Zn4SiGeO8 (F-43m)

Zn4SiGeO8 was derived from Zn4SnGeO8 (F-43m; itself made from Zn2SnO4 by substitution) by replacing Sn by Si.

How was it computed?
r2SCAN: meta-GGA DFT (our DFT code), gave the structure
HSE06: hybrid DFT (VASP), at the r2SCAN geometry

Computing times, on virtual CPUs of a shared AMD EPYC server
Method | k-points | One run
r2SCAN (our DFT code) | 6×6×6 | 50 s on 1 CPU
TASK (VASP) | 6×6×6 | not given
r2SCAN+rVV10 (our DFT code) | 6×6×6 | 27 s on 1 CPU
DD-r2SCANH (VASP) | 4×4×4 | not given
HSE06 (VASP) | 4×4×4 | not given
HSE06+BSE (VASP) | 6×6×6 | not given
One run is the wall time to compute the 14-atom cell from scratch, at fixed geometry with those k-points, plus any analysis of its bands, orbitals and charges, which differs between methods. One run of DD-r2SCANH (VASP) leaves out the run for its permittivity. The time of a method with +BSE in its name includes its semilocal bands and screening, but not the run whose gap it borrows.

For the thermal conductivity, force constants were fitted to randomly displaced supercells, with k-meshes of their own, for the phonons' Boltzmann equation with three-phonon, four-phonon and isotope scattering. The crystal is perfect, ordered and at its 0 K volume, and conduction and scattering by electrons are left out. With r2SCAN or PBEsol, half of about 90 measured crystals came within a fifth and nine in ten within a factor of 2, not counting the softest and most anharmonic, for which no value is given. Heat that tunnels between modes is added, by Wigner's formula. A random alloy can conduct several times less than an ordered one, and tens of times less if its masses differ widely. A learned potential lacks long-range dipole forces, and is typically 10 to 25% from DFT.

Where are the atoms?
The crystal is cubic (F-43m). Its primitive cell in POSCAR format:
Zn4SiGeO8
1.0
0 4.1187 4.1187
4.1187 0 4.1187
4.1187 4.1187 0
O Zn Ge Si
8 4 1 1
Direct
0.6168 0.6168 0.1496
0.1496 0.6168 0.6168
0.6168 0.6168 0.6168
0.6168 0.1496 0.6168
0.1257 0.1257 0.623
0.623 0.1257 0.1257
0.1257 0.1257 0.1257
0.1257 0.623 0.1257
0.8743 0.8743 0.3772
0.3772 0.8743 0.8743
0.8743 0.8743 0.8743
0.8743 0.3772 0.8743
0.25 0.25 0.25
0.5 0.5 0.5

What does the calculation predict?
Property | Method and value
Band gap (eV) | r2SCAN gives 2.69, HSE06 gives 3.94
Formation energy (eV/atom) | r2SCAN gives −1.931
Volume per atom (Å³) | r2SCAN gives 9.98
Mean lattice thermal conductivity at 300 K (W/(m K)) | r2SCAN gives 8.54

In r2SCAN the gap is direct; the valence edge is mainly O p; the conduction edge is mainly Zn s and O s. The hybrid DD-r2SCANH in the program VASP disagrees on the band gap, giving 5.18 eV. Excitons were added by the Bethe-Salpeter equation (HSE06+BSE, in VASP), on r2SCAN bands moved rigidly to the gap of HSE06. The equation's k-mesh and limited bands can put its refractive index 5% off, or 10% near the absorption edge. HSE06's gap is often 1 to 3 eV too narrow in a wide-gap crystal, and about 1 eV in a thin film, which puts the excitons too low by as much, and an index up to 15% too high. In HSE06+BSE, the mean refractive index at 589 nm is 1.95.

What is known of its stability?
At 0 K, r2SCAN finds no imaginary vibration at the zone centre.